Relaxed structures: SiSn

Biaxial strain was applied to SiSn in the (001) plane. Positive strain is tensile. The atoms and the rest of the lattice relaxed, so that the only stress is the imposed one.

SiSn (Imm2), -1.2% biaxial strain in the (001) plane, relaxed in PBEsol (Quantum ESPRESSO):
{"group": "Imm2", "cell": {"a": 4.144, "b": 4.196, "c": 18.185}, "sites": [["Si", "2a", 0, 0, 0.2542], ["Si", "2a", 0, 0, 0.9218], ["Si", "2b", 0, 0.5, 0.4903], ["Sn", "2a", 0, 0, 0.5728], ["Sn", "2b", 0, 0.5, 0.1725], ["Sn", "2b", 0, 0.5, 0.8384]]}

SiSn (Imm2), +1.2% biaxial strain in the (001) plane, relaxed in PBEsol (Quantum ESPRESSO):
{"group": "Imm2", "cell": {"a": 4.245, "b": 4.298, "c": 17.805}, "sites": [["Si", "2a", 0, 0, 0.2543], ["Si", "2a", 0, 0, 0.9217], ["Si", "2b", 0, 0.5, 0.4903], ["Sn", "2a", 0, 0, 0.5727], ["Sn", "2b", 0, 0.5, 0.1724], ["Sn", "2b", 0, 0.5, 0.8386]]}

SiSn (Imm2), +2.4% biaxial strain in the (001) plane, relaxed in PBEsol (Quantum ESPRESSO):
{"group": "Imm2", "cell": {"a": 4.295, "b": 4.349, "c": 17.605}, "sites": [["Si", "2a", 0, 0, 0.4902], ["Si", "2b", 0, 0.5, 0.2544], ["Si", "2b", 0, 0.5, 0.9217], ["Sn", "2a", 0, 0, 0.1724], ["Sn", "2a", 0, 0, 0.8387], ["Sn", "2b", 0, 0.5, 0.5726]]}

SiSn (Imm2), +2.4% biaxial strain in the (001) plane, other dimensions held, relaxed in PBEsol (Quantum ESPRESSO):
{"group": "Imm2", "cell": {"a": 4.295, "b": 4.349, "c": 18.001}, "sites": [["Si", "2a", 0, 0, 0.2543], ["Si", "2a", 0, 0, 0.9215], ["Si", "2b", 0, 0.5, 0.4905], ["Sn", "2a", 0, 0, 0.5728], ["Sn", "2b", 0, 0.5, 0.1723], ["Sn", "2b", 0, 0.5, 0.8385]]}
